Relaxed structures: Ag2CuAl

In Ag2CuAl, one Al atom in 8 was replaced by Zn, Ga or Sn. All runs used one cell of 32 atoms, in which the atoms and the lattice relaxed.

Ag2CuAl (P4mm), relaxed in PBEsol:
{"group": "P4mm", "cell": {"a": 3.012, "c": 6.528}, "sites": [["Ag", "1a", 0, 0, 0.9981], ["Ag", "1b", 0.5, 0.5, 0.7046], ["Al", "1b", 0.5, 0.5, 0.2557], ["Cu", "1a", 0, 0, 0.4575]]}

Ag2CuAl (P4mm), relaxed in HSE06:
{"group": "P4mm", "cell": {"a": 3.042, "c": 6.684}, "sites": [["Ag", "1a", 0, 0, 0.9995], ["Ag", "1b", 0.5, 0.5, 0.7044], ["Al", "1b", 0.5, 0.5, 0.2568], ["Cu", "1a", 0, 0, 0.4553]]}

Zn substituting for Al in Ag2CuAl (P4mm), 1 in 8, relaxed in r2SCAN:
{"group": "I4mm", "cell": {"a": 8.395, "c": 13.714}, "sites": [["Ag", "2a", 0, 0, 0.1477], ["Ag", "2a", 0, 0, 0.6475], ["Ag", "4b", 0, 0.5, 0.148], ["Ag", "8c", 0.25, 0.25, 0.1479], ["Ag", "8d", 0, 0.2499, 0.501], ["Ag", "8d", 0, 0.2502, 0.0012], ["Al", "2a", 0, 0, 0.8719], ["Al", "4b", 0, 0.5, 0.3711], ["Al", "8c", 0.2492, 0.2492, 0.3714], ["Cu", "8d", 0, 0.2494, 0.7718], ["Cu", "8d", 0, 0.2501, 0.2715], ["Zn", "2a", 0, 0, 0.3707]]}

Zn substituting for Al in Ag2CuAl (P4mm), 1 in 8, relaxed in PBEsol:
{"group": "I4mm", "cell": {"a": 8.459, "c": 13.211}, "sites": [["Ag", "2a", 0, 0, 0.1475], ["Ag", "2a", 0, 0, 0.6484], ["Ag", "4b", 0, 0.5, 0.1471], ["Ag", "8c", 0.25, 0.25, 0.6476], ["Ag", "8d", 0, 0.249, 0.5011], ["Ag", "8d", 0, 0.2499, 0.0011], ["Al", "2a", 0, 0, 0.8722], ["Al", "4b", 0, 0.5, 0.3728], ["Al", "8c", 0.2489, 0.2489, 0.3724], ["Cu", "8d", 0, 0.2506, 0.7714], ["Cu", "8d", 0, 0.2508, 0.2708], ["Zn", "2a", 0, 0, 0.3706]]}

Zn substituting for Al in Ag2CuAl (P4mm), 1 in 8, relaxed in HSE06:
{"group": "I4mm", "cell": {"a": 8.492, "c": 13.731}, "sites": [["Ag", "2a", 0, 0, 0.1482], ["Ag", "2a", 0, 0, 0.6477], ["Ag", "4b", 0, 0.5, 0.1471], ["Ag", "8c", 0.25, 0.25, 0.6477], ["Ag", "8d", 0, 0.2496, 0.0007], ["Ag", "8d", 0, 0.2501, 0.5007], ["Al", "2a", 0, 0, 0.8716], ["Al", "4b", 0, 0.5, 0.3723], ["Al", "8c", 0.2492, 0.2492, 0.3718], ["Cu", "8d", 0, 0.2503, 0.7723], ["Cu", "8d", 0, 0.2521, 0.2716], ["Zn", "2a", 0, 0, 0.3706]]}

Ga substituting for Al in Ag2CuAl (P4mm), 1 in 8, relaxed in r2SCAN:
{"group": "I4mm", "cell": {"a": 8.438, "c": 13.607}, "sites": [["Ag", "2a", 0, 0, 0.1478], ["Ag", "2a", 0, 0, 0.6498], ["Ag", "4b", 0, 0.5, 0.1466], ["Ag", "8c", 0.2497, 0.2497, 0.1482], ["Ag", "8d", 0, 0.2492, 0.5014], ["Ag", "8d", 0, 0.2493, 0.0011], ["Al", "2a", 0, 0, 0.8695], ["Al", "4b", 0, 0.5, 0.3732], ["Al", "8c", 0.2492, 0.2492, 0.8714], ["Cu", "8d", 0, 0.2525, 0.7715], ["Cu", "8d", 0, 0.253, 0.2719], ["Ga", "2a", 0, 0, 0.3676]]}

Ga substituting for Al in Ag2CuAl (P4mm), 1 in 8, relaxed in PBEsol:
{"group": "I4mm", "cell": {"a": 8.509, "c": 13.094}, "sites": [["Ag", "2a", 0, 0, 0.1475], ["Ag", "2a", 0, 0, 0.6497], ["Ag", "4b", 0, 0.5, 0.1463], ["Ag", "8c", 0.2498, 0.2498, 0.1478], ["Ag", "8d", 0, 0.2488, 0.5013], ["Ag", "8d", 0, 0.2493, 0.0011], ["Al", "2a", 0, 0, 0.8707], ["Al", "4b", 0, 0.5, 0.374], ["Al", "8c", 0.2493, 0.2493, 0.8723], ["Cu", "8d", 0, 0.2523, 0.7711], ["Cu", "8d", 0, 0.2527, 0.2713], ["Ga", "2a", 0, 0, 0.3683]]}

Ga substituting for Al in Ag2CuAl (P4mm), 1 in 8, relaxed in HSE06:
{"group": "I4mm", "cell": {"a": 8.564, "c": 13.519}, "sites": [["Ag", "2a", 0, 0, 0.148], ["Ag", "2a", 0, 0, 0.6497], ["Ag", "4b", 0, 0.5, 0.1461], ["Ag", "8c", 0.2498, 0.2498, 0.1479], ["Ag", "8d", 0, 0.249, 0.0005], ["Ag", "8d", 0, 0.2491, 0.5008], ["Al", "2a", 0, 0, 0.8698], ["Al", "4b", 0, 0.5, 0.3737], ["Al", "8c", 0.2492, 0.2492, 0.8717], ["Cu", "8d", 0, 0.2527, 0.7721], ["Cu", "8d", 0, 0.2536, 0.2723], ["Ga", "2a", 0, 0, 0.3677]]}

Sn substituting for Al in Ag2CuAl (P4mm), 1 in 8, relaxed in r2SCAN:
{"group": "I4mm", "cell": {"a": 8.491, "c": 13.704}, "sites": [["Ag", "2a", 0, 0, 0.1508], ["Ag", "2a", 0, 0, 0.6564], ["Ag", "4b", 0, 0.5, 0.1375], ["Ag", "8c", 0.249, 0.249, 0.1491], ["Ag", "8d", 0, 0.2433, 0.0011], ["Ag", "8d", 0, 0.2482, 0.5051], ["Al", "2a", 0, 0, 0.862], ["Al", "4b", 0, 0.5, 0.3836], ["Al", "8c", 0.2464, 0.2464, 0.8702], ["Cu", "8d", 0, 0.2643, 0.771], ["Cu", "8d", 0, 0.2752, 0.2693], ["Sn", "2a", 0, 0, 0.3612]]}

Sn substituting for Al in Ag2CuAl (P4mm), 1 in 8, relaxed in PBEsol:
{"group": "I4mm", "cell": {"a": 8.511, "c": 13.343}, "sites": [["Ag", "2a", 0, 0, 0.1511], ["Ag", "2a", 0, 0, 0.6575], ["Ag", "4b", 0, 0.5, 0.1351], ["Ag", "8c", 0.249, 0.249, 0.1489], ["Ag", "8d", 0, 0.2417, 0.001], ["Ag", "8d", 0, 0.2458, 0.5051], ["Al", "2a", 0, 0, 0.8617], ["Al", "4b", 0, 0.5, 0.3868], ["Al", "8c", 0.2468, 0.2468, 0.8709], ["Cu", "8d", 0, 0.2667, 0.7705], ["Cu", "8d", 0, 0.2765, 0.269], ["Sn", "2a", 0, 0, 0.3605]]}

Sn substituting for Al in Ag2CuAl (P4mm), 1 in 8, relaxed in HSE06:
{"group": "I4mm", "cell": {"a": 8.604, "c": 13.65}, "sites": [["Ag", "2a", 0, 0, 0.1507], ["Ag", "2a", 0, 0, 0.6553], ["Ag", "4b", 0, 0.5, 0.1386], ["Ag", "8c", 0.2493, 0.2493, 0.1486], ["Ag", "8d", 0, 0.2438, 0.0007], ["Ag", "8d", 0, 0.2493, 0.5043], ["Al", "2a", 0, 0, 0.8632], ["Al", "4b", 0, 0.5, 0.3824], ["Al", "8c", 0.2464, 0.2464, 0.8706], ["Cu", "8d", 0, 0.2624, 0.7714], ["Cu", "8d", 0, 0.2722, 0.2699], ["Sn", "2a", 0, 0, 0.363]]}
